Monoclinic LiAlCl2Br2 from first principles

This crystal was built from CuGaCl2Br2 (Cm; itself made from CdCl2 by substitution) by replacing Ga by Al, then replacing Cu by Li.

Structure relaxed by PBE+D3(BJ) in the program Quantum ESPRESSO. Also run on that structure: the hybrid HSE06 (VASP). Relaxed separately: the machine-learned potential PET-OMAD-S+D3(BJ).

Computing times, on virtual CPUs of a shared server
Method | k-points | One run
PBE+D3(BJ) (Quantum ESPRESSO) | 7×7×4 | 1.7 min on 4 CPUs
HSE06 (VASP) | 4×4×2 | not given
PET-OMAD-S+D3(BJ) | n/a | under 1 s on 1 CPU
One run is the wall time to compute the 6-atom cell from scratch, at fixed geometry with those k-points, plus any analysis of its bands, orbitals and charges, which differs between methods.

The formation energy's elemental references include the Br2 molecule.

The crystal is monoclinic (Cm). Its primitive cell in JSON:
{"lattice_angstrom": [[-1.7997, 1.0325, -6.0075], [1.7997, 1.0325, -6.0075], [0.0, -6.3147, 0.147]], "species": ["Cl", "Cl", "Li", "Al", "Br", "Br"], "fractional": [[0.6119, 0.6119, 0.8361], [0.1127, 0.1127, 0.3963], [0.0124, 0.0124, 0.0019], [0.5009, 0.5009, 0.5029], [0.8768, 0.8768, 0.6185], [0.3853, 0.3853, 0.1442]]}

Li has 3 Br at 2.64 to 2.66 and 3 Cl at 2.51 to 2.56 Å; Al has 3 Br at 2.43 to 2.55 and 3 Cl at 2.27 to 2.43 Å.

Band gap (eV): PBE+D3(BJ) gives 3.26, HSE06 gives 4.52
Formation energy (eV/atom): PBE+D3(BJ) gives −1.597, PET-OMAD-S+D3(BJ) gives −1.618
Volume per atom (Å³): PBE+D3(BJ) gives 22.67, PET-OMAD-S+D3(BJ) gives 21.24
Bulk modulus (GPa): PET-OMAD-S+D3(BJ) gives 23

In PBE+D3(BJ) the gap is direct; the valence edge is mainly Br p.

At 0 K, PET-OMAD-S+D3(BJ) finds no imaginary vibration in a supercell of 48 atoms.